Na4TlVO4 (Pmmn)

The starting structure is that of Na5InO4 (Pmmn), with In replaced by V, and the Na on one of its sites replaced by Tl.

VASP relaxed the atoms and the lattice in PBE+U, with PBE PAW potentials (O, Na_pv, V_pv, Tl_d), a 520 eV cutoff, Gaussian smearing of 0.05 eV, U = 3.25 eV on V d and 4×3×4 k-points along the computed cell's own vectors. r2SCAN was run once at that geometry, with no U, from the same starting spins. The spins are collinear and spin–orbit coupling is left out, so no moment has an orbital part. An atom's moment is the part within a sphere round it, so the atoms' moments needn't add up to the cell's. In a test, such moments on V to Ni lay typically 0.2 to 0.4 μB from measured ordered moments. In a test, a search of spin orders like the one below ended with antiparallel spins for three in four known antiferromagnets, and with parallel ones for seven in eight ferromagnets.

Computing times, on virtual CPUs of a shared server
Method | k-points | Work | Runs | Total CPU time
PBE+U (VASP) | 4×3×4 | 1 cell of 20 atoms, relaxed | 5 | 91 min
r2SCAN (VASP) | 4×3×4 | 1 cell of 20 atoms, fixed geometry | 1 | 44 min
A total includes any relaxation, mostly from another method's geometry, and further runs for band edges, spin states, other properties or references, whose cells and meshes can differ.

A machine-learned potential finds that the relaxed structure, once disturbed, distorts and gains about 9 meV per atom or more. The atoms moved far, or the cell changed much in shape, as it relaxed. So its bonds may not be those of the starting structure. The PBE+U formation energy is against the pure elements, each relaxed by the same method but with no U on V. It includes the fitted corrections of Wang et al. (2021) that the Materials Project uses: −0.687 eV for each O and −1.700 eV for each V. In a test on known compounds, such values lay typically 0.05 eV per atom from measured enthalpies, and over 0.18 in one case of ten. It doesn't show whether the crystal is stable against other compounds.

The crystal is orthorhombic, Pmmn (No. 59, origin choice 1), with a = 6.792 Å, b = 8.923 Å, c = 5.568 Å. These and the sites are of the conventional cell, and the computed one has 20 atoms.

Element | Site | Position | Spin moment in PBE+U (μB) | Spin moment in r2SCAN (μB)
O | 4e | 0, 0.1798, 0.0643 | −0.01 | −0.01
O | 4f | 0.2349, 0, 0.4660 | −0.01 | −0.01
Na | 8g | 0.2517, 0.3256, 0.2316 | 0.00 | 0.00
V | 2a | 0, 0, 0.2561 | 1.85 | 1.75
Tl | 2b | 1/2, 0, 0.1965 | 0.02 | 0.03

Property | Method and value
Net spin moment of the 20-atom cell | PBE+U gives 4.00 μB, r2SCAN gives 4.00 μB
Formation energy | PBE+U gives −1.666 eV/atom
Volume | PBE+U gives 16.87 Å³ per atom

In PBE+U the state given has parallel spins, and a gap at the computed k-points. Its spins started with sizes of 3 μB on V. The crystal was first relaxed from a start with parallel spins, and one other pattern of signs was then tried at that geometry. The first state is the one given. The other had antiparallel spins that cancel, and lay 1 meV per atom of V above it. So small a difference leaves the true order open. The relaxation kept the symmetry of the atoms and their starting spins. Any distortions of under 0.02 Å were then averaged out.